Relaxed structures: U2RhSi3

One point defect at a time was put into U2RhSi3: Rh-on-U antisite (next to 12 Si); C interstitial. The perfect cell has 36 atoms. In each cell the atoms and the lattice relaxed.

U2RhSi3 (P6/mmm), spin-polarized, relaxed in PBEsol (VASP):
{"group": "P6/mmm", "cell": {"a": 8.163, "c": 3.678}, "sites": [["Rh", "2d", "1/3", "2/3", 0.5], ["Si", "6m", 0.1644, 0.3287, 0.5], ["U", "1a", 0, 0, 0], ["U", "3f", 0, 0.5, 0]]}

A neutral Rh-on-U antisite (next to 12 Si) in U2RhSi3 (P6/mmm), 36-atom cell, spin-polarized, relaxed in PBEsol (VASP):
{"group": "R-3m", "cell": {"a": 14.742, "c": 9.55}, "sites": [["Rh", "3a", 0, 0, 0], ["Rh", "18g", 0, 0.3174, 0.5], ["Si", "18g", 0, 0.1563, 0.5], ["Si", "36i", 0.0065, 0.172, 0.128], ["U", "6c", 0, 0, 0.302], ["U", "9e", 0, 0.5, 0], ["U", "18h", 0.0232, 0.5116, 0.3669]]}

A neutral C interstitial in U2RhSi3 (P6/mmm), 36-atom cell, spin-polarized, relaxed in PBEsol (VASP):
37
Lattice="-4.1115 -7.0645 3.6624 8.2214 0 3.6607 -4.1115 7.0645 3.6624" pbc="T T T"
Si -0.007 -2.289 1.822
Si -2.021 -1.146 1.837
Si 2.027 -1.136 1.832
Si -2.059 1.175 1.892
Si 2.048 1.18 1.888
Si 0.002 2.396 1.925
U 0.002 0.024 3.649
U -4.111 -6.963 3.662
C -4.111 -4.616 3.662
U -2.066 -3.532 3.651
U -4.111 -0.056 3.662
U 4.133 0.055 3.662
U 2.097 3.541 3.69
U -2.065 3.56 3.683
Rh 4.109 -2.26 5.268
Rh -4.093 2.373 5.364
Rh -0.001 -4.683 5.493
Si -0.001 -2.303 5.493
Si -2.02 -1.156 5.487
Si 2.019 -1.156 5.498
Si -2.025 1.167 5.493
Si 2.024 1.167 5.492
Si -0.001 2.342 5.493
Rh -0.001 4.738 5.493
Rh 4.092 2.373 5.622
Rh -4.11 -2.26 5.718
U 2.065 -3.532 7.334
U -0.004 0.024 7.337
U -4.135 0.055 7.324
U -2.098 3.541 7.296
U 2.064 3.56 7.303
Si 2.02 -1.146 9.148
Si -2.05 1.18 9.097
Si 2.057 1.175 9.094
Si -0.004 2.396 9.06
Si 0.006 -2.289 9.163
Si -2.029 -1.136 9.153
